Orthorhombic CoAg7 from first principles

CoAg7 was modelled from CoPd7 (I4/mmm) by replacing Pd by Ag.

We optimised the atoms and lattice with plane-wave r2SCAN, keeping the symmetry. For comparison we relaxed it with the hybrid HSE06 and PBEsol.

Computing times, on virtual CPUs of a shared AMD EPYC server
Method | k-points | One run
r2SCAN | 6×6×6 | 2.1 min on 4 CPUs
PBEsol | 6×6×6 | 2.1 min on 2 CPUs
r2SCAN+rVV10 | 6×6×6 | 80 s on 4 CPUs
HSE06 | 6×6×6 | 2.5 min on 16 CPUs
HSE12s | 6×6×6 | 3.9 min on 16 CPUs
PBEsol+DMFT (w2dynamics) | 8×8×8 | not given
One run is the wall time to compute the 16-atom cell from scratch, at fixed geometry with those k-points, plus any analysis of its bands, orbitals and charges, which differs between methods. DMFT's k-points and times are for primitive cells, which can have fewer atoms, and one run covers its bands and all the iterations of its loop.

To within 0.02 Å, the relaxed crystal has the higher symmetry I4/mmm. In a test of crystals so near a higher symmetry, about one in twenty had stopped over 1 meV per atom short of its minimum. r2SCAN tends to overstate a metal's moments. HSE06 tends to make a metal's bands too wide and its moments too large, so a GGA is often nearer to measurement. The density of states is a broadened average over interpolated bands, and can be 20% or more from the value at the Fermi level itself. Bulk CoAg7 was computed with one antiparallel order, which can lower its symmetry. At its relaxed geometry under PBEsol, the parallel order ends about 45 meV per magnetic atom higher, and no other order was tried.

Formation energy (eV/atom): r2SCAN gives 0.131, HSE06 gives 0.038, PBEsol gives 0.180
Volume per atom (Å³): r2SCAN gives 16.72, HSE06 gives 17.22, PBEsol gives 15.95
Bulk modulus (GPa): PBEsol gives 125
Density of states within 0.4 eV of E_F (states/eV per atom): r2SCAN gives 0.31, HSE06 gives 0.25, PBEsol gives 0.61

It has no band gap in r2SCAN. It has none in HSE06 or HSE12s either. The machine-learned potential MACE-MPA-0 disagrees on the bulk modulus, giving 89 GPa. Dynamical mean-field theory (PBEsol+DMFT in w2dynamics; U = 7.3 eV and J = 0.88 eV on Co d) describes the paramagnet at 600 K. Such results depend on U and J. The paramagnet is a bad metal, in which d electrons of Co scatter too strongly to form quasiparticles, so it has no mass enhancement. It has unscreened d moments of up to 1.9 μB.

At 0 K, r2SCAN finds no imaginary vibration at the zone centre. In r2SCAN it is unstable against its elements.

The crystal is orthorhombic (Fmmm). Its 16-atom cell in fractional coordinates:
a, b, c = 5.778, 5.776, 8.521 Å; α, β, γ = 109.81°, 90°, 90°
Co 0 0 0
Co 0.5 0.5 0
Ag 0.5 0 0
Ag 0.5 0.7497 0.4993
Ag 0.5 0.2503 0.5007
Ag 0.25 0.3712 0.2424
Ag 0.75 0.6288 0.7576
Ag 0.75 0.3712 0.2424
Ag 0.25 0.6288 0.7576
Ag 0 0.5 0
Ag 0 0.2497 0.4993
Ag 0 0.7503 0.5007
Ag 0.75 0.8712 0.2424
Ag 0.25 0.1288 0.7576
Ag 0.25 0.8712 0.2424
Ag 0.75 0.1288 0.7576